Computed properties of Hf2Ti2C3 (I4/mmm)

Hf2Ti2C3 was modelled from Hf2Mo2C3 (I4/mmm; itself made from Nb4N3 by substitution) by replacing Mo by Ti.

Method
We optimised the atoms and lattice with plane-wave r2SCAN, keeping the symmetry. For comparison we relaxed it with PBEsol.

Computing times, on virtual CPUs of a shared Intel Xeon server
Method | k-points | One run
r2SCAN | 11×11×11 | 2.2 min on 1 CPU
PBEsol | 11×11×11 | 88 s on 1 CPU
r2SCAN+SOC | 11×11×11 | 2.6 min on 2 CPUs
HSE06 | 9×9×9 | 1.9 min on 8 CPUs
One run is the wall time to compute the 7-atom cell from scratch, at fixed geometry with those k-points, plus any analysis of its bands, orbitals and charges, which differs between methods.

The formation energy's elemental references include diamond-cubic C. The resistivity is only the part that phonons cause in a perfect, ordered crystal, by the Boltzmann equation with harmonic phonons and no thermal expansion. In tests, half of 74 compounds measured 1.1 to 2 times r2SCAN's value, or 1.2 to 2.1 times PBEsol's, in part from their defects. A quarter measured more, carbides often several times as much, and a few about a third less than was computed. Spin-orbit coupling is left out, and can matter with Hf: in tests with Ta, W, Re, Ir and Pt, leaving it out put the resistivity 4 to 36% low. The mean over directions is the inverse of the mean conductivity, and is near a polycrystal's value.

Structure
The crystal is tetragonal, I4/mmm (No. 139), with a = 4.541 Å, c = 8.826 Å. Its sites are C 4d (0, 1/2, 1/4), 2a (0, 0, 0); Ti 4c (0, 1/2, 0); Hf 4e (0, 0, 0.242).

Properties
Formation energy (eV/atom): r2SCAN gives −0.888, PBEsol gives −0.786
Volume per atom (Å³): r2SCAN gives 13.00, PBEsol gives 12.71
Resistivity from phonons at 300 K (mean over directions), in μΩ cm: r2SCAN gives 50.5, PBEsol gives 40.4
Bulk modulus (GPa): PBEsol gives 207

It has no band gap in r2SCAN, and the states at the Fermi level are mainly Ti d. It has none in HSE06 either.

Stability
At 0 K, r2SCAN finds no imaginary vibration in a supercell of 448 atoms.